Relaxed structures: CoNi2Cu2

Biaxial strain was applied to CoNi2Cu2 in the (0001) plane. Positive strain is tensile. Indices refer to the conventional cell of the ordered crystal (R-3m). The atoms and the rest of the lattice relaxed, so that the only stress is the imposed one.

CoNi2Cu2 (R-3m), -0.5% biaxial strain in the (0001) plane, spin-polarized, relaxed in PBEsol (VASP):
{"group": "R-3m", "cell": {"a": 2.459, "c": 30.531}, "sites": [["Co", "3a", 0, 0, 0], ["Cu", "6c", 0, 0, 0.201], ["Ni", "6c", 0, 0, 0.3981]]}

CoNi2Cu2 (R-3m), -1% biaxial strain in the (0001) plane, spin-polarized, relaxed in PBEsol (VASP):
{"group": "R-3m", "cell": {"a": 2.447, "c": 30.624}, "sites": [["Co", "3a", 0, 0, 0], ["Cu", "6c", 0, 0, 0.201], ["Ni", "6c", 0, 0, 0.3981]]}

CoNi2Cu2 (R-3m), -1.5% biaxial strain in the (0001) plane, spin-polarized, relaxed in PBEsol (VASP):
{"group": "R-3m", "cell": {"a": 2.434, "c": 30.721}, "sites": [["Co", "3a", 0, 0, 0], ["Cu", "6c", 0, 0, 0.201], ["Ni", "6c", 0, 0, 0.3981]]}

CoNi2Cu2 (R-3m), -1.5% biaxial strain in the (0001) plane, other dimensions held, spin-polarized, relaxed in PBEsol (VASP):
{"group": "R-3m", "cell": {"a": 2.434, "c": 30.431}, "sites": [["Co", "3a", 0, 0, 0], ["Cu", "6c", 0, 0, 0.2009], ["Ni", "6c", 0, 0, 0.3982]]}
